Crystal record: Mg2Zn4SeS4Te (Cm)

This crystal was built from Mg2Zn4Se5Te (Cm; itself made from ZnSe by substitution) by replacing 80% of the Se by S in an ordered pattern.

r2SCAN: meta-GGA DFT (VASP), gave the structure
HSE06: hybrid DFT (VASP), at the r2SCAN geometry
PBEsol: plane-wave DFT (VASP), relaxed for itself

Computing times, on virtual CPUs of a shared Intel Xeon server
Method | k-points | One run
r2SCAN (VASP) | 6×4×6 | not given
r2SCAN (GPAW) | 6×4×6 | 13 min on 8 CPUs
PBEsol (VASP) | 6×4×6 | not given
OFR2 (VASP) | 6×4×6 | not given
r2SCANh (VASP) | 3×2×3 | not given
HSE06 (VASP) | 3×2×3 | not given
One run is the wall time to compute the 12-atom cell from scratch, at fixed geometry with those k-points, plus any analysis of its bands, orbitals and charges, which differs between methods.

Spin-orbit coupling is left out of the properties listed below, though the crystal holds Te. The formation energy's elemental references include the S8 molecule.

The crystal is monoclinic (Cm). Its primitive cell in POSCAR format:
Mg2Zn4SeS4Te
1.0
0 -4.0058 0
-6.89 0 0.0129
-3.4725 2.0029 -9.7804
Mg Zn S Se Te
2 4 4 1 1
Direct
0.0022 0.9946 0.0044
0.8387 0.4652 0.6774
0.4952 0.5112 0.9903
0.3383 0.0173 0.6765
0.1682 0.5023 0.3363
0.6582 0.0027 0.3165
0.9629 0.3755 0.9258
0.4581 0.8756 0.9162
0.2897 0.3736 0.5795
0.1265 0.8686 0.2529
0.6217 0.3834 0.2433
0.7904 0.8801 0.5808

At 0 K, the machine-learned potential MACE-MPA-0 finds no imaginary vibration in a supercell of 48 atoms. Its r2SCAN energy of mixing from Mg2Zn4Se5Te and Mg2Zn4S5Te in the Cm structure is −9 meV/atom.

Property | r2SCAN | HSE06 | PBEsol
Band gap (eV) | 1.63 | 2.15 | 1.04
Formation energy (eV/atom) | −1.063 | n/a | −0.872
Volume per atom (Å³) | 22.51 | n/a | 22.23
Harmonic-mean electron mass (m_e) | 0.194 | n/a | 0.160
Harmonic-mean hole mass (m_e) | 0.41 | n/a | 0.37

In r2SCAN the gap is direct; the valence edge is mainly Te p; the conduction edge is mainly Zn s and S s.